Relaxed structures: K2PdCl6

Films of K2PdCl6 with (111) faces were cut to different thicknesses. Each has the bulk's composition, and bare surfaces. Indices refer to the conventional cell of the ordered crystal (Fm-3m). The in-plane lattice was held at the bulk's, and all atoms relaxed.

K2PdCl6 (Fm-3m), relaxed in PBE (GPAW):
{"group": "Fm-3m", "cell": {"a": 9.913}, "sites": [["Cl", "24e", 0, 0, 0.2365], ["K", "8c", 0.25, 0.25, 0.25], ["Pd", "4a", 0, 0, 0]]}

The (111) surface of K2PdCl6 (Fm-3m), 5.7 Å film, relaxed in PBE (GPAW):
9
Lattice="7.0097 0 0 -3.5049 6.0706 0 0 0 15.8727" pbc="T T F"
Cl 3.505 0.108 6.575
Cl 1.846 2.981 6.575
Cl 5.164 2.981 6.575
K 0 0 6.827
Pd 3.505 2.024 7.936
K 0 4.047 9.046
Cl 1.846 1.066 9.298
Cl 5.164 1.066 9.298
Cl 3.505 3.939 9.298

The (111) surface of K2PdCl6 (Fm-3m), 11.5 Å film, relaxed in PBE (GPAW):
18
Lattice="7.0097 0 0 -3.5049 6.0706 0 0 0 21.6182" pbc="T T F"
Cl 3.505 0.099 6.565
Cl 1.838 2.986 6.565
Cl 5.171 2.986 6.565
K 0 0 6.797
Pd 3.505 2.024 7.902
Cl 1.854 1.07 9.281
Cl 5.156 1.07 9.281
Cl 3.505 3.93 9.281
K 0 4.047 9.323
K 3.505 2.024 12.295
Cl 0 2.141 12.337
Cl -1.651 5 12.337
Cl 1.651 5 12.337
Pd 0 4.047 13.716
K 0 0 14.821
Cl -1.667 3.085 15.053
Cl 1.667 3.085 15.053
Cl 0 5.971 15.053

The (111) surface of K2PdCl6 (Fm-3m), 17.2 Å film, relaxed in PBE (GPAW):
27
Lattice="7.0097 0 0 -3.5049 6.0706 0 0 0 27.3637" pbc="T T F"
Cl 3.505 0.099 6.559
Cl 1.838 2.986 6.559
Cl 5.172 2.986 6.559
K 0 0 6.792
Pd 3.505 2.024 7.896
Cl 1.854 1.07 9.275
Cl 5.156 1.07 9.275
Cl 3.505 3.93 9.275
K 0 4.047 9.328
K 3.505 2.024 12.252
Cl 0 2.134 12.326
Cl -1.657 5.004 12.326
Cl 1.657 5.004 12.326
Pd 0 4.047 13.682
Cl -1.657 3.09 15.038
Cl 1.657 3.09 15.038
Cl 0 5.96 15.038
K 0 0 15.112
K 0 4.047 18.035
Cl 1.651 0.953 18.089
Cl 5.359 0.953 18.089
Cl 3.505 4.164 18.089
Pd 0 0 19.468
K 3.505 2.024 20.572
Cl 0 1.925 20.804
Cl -1.838 5.108 20.804
Cl 1.838 5.108 20.804

The (111) surface of K2PdCl6 (Fm-3m), 23.0 Å film, relaxed in PBE (GPAW):
36
Lattice="7.0097 0 0 -3.5049 6.0706 0 0 0 33.1092" pbc="T T F"
Cl 3.505 0.099 6.554
Cl 1.838 2.986 6.554
Cl 5.172 2.986 6.554
K 0 0 6.787
Pd 3.505 2.024 7.891
Cl 1.854 1.07 9.27
Cl 5.156 1.07 9.27
Cl 3.505 3.93 9.27
K 0 4.047 9.323
K 3.505 2.024 12.245
Cl 0 2.134 12.319
Cl -1.657 5.004 12.319
Cl 1.657 5.004 12.319
Pd 0 4.047 13.674
Cl -1.657 3.09 15.031
Cl 1.657 3.09 15.031
Cl 0 5.96 15.031
K 0 0 15.117
K 0 4.047 17.992
Cl 1.657 0.957 18.078
Cl 5.353 0.957 18.078
Cl 3.505 4.157 18.078
Pd 0 0 19.435
Cl 0 1.913 20.79
Cl -1.848 5.114 20.79
Cl 1.848 5.114 20.79
K 3.505 2.024 20.864
K 0 0 23.786
Cl 3.505 0.117 23.839
Cl 1.854 2.977 23.839
Cl 5.156 2.977 23.839
Pd 3.505 2.024 25.218
K 0 4.047 26.323
Cl 1.838 1.061 26.555
Cl 5.172 1.061 26.555
Cl 3.505 3.948 26.555
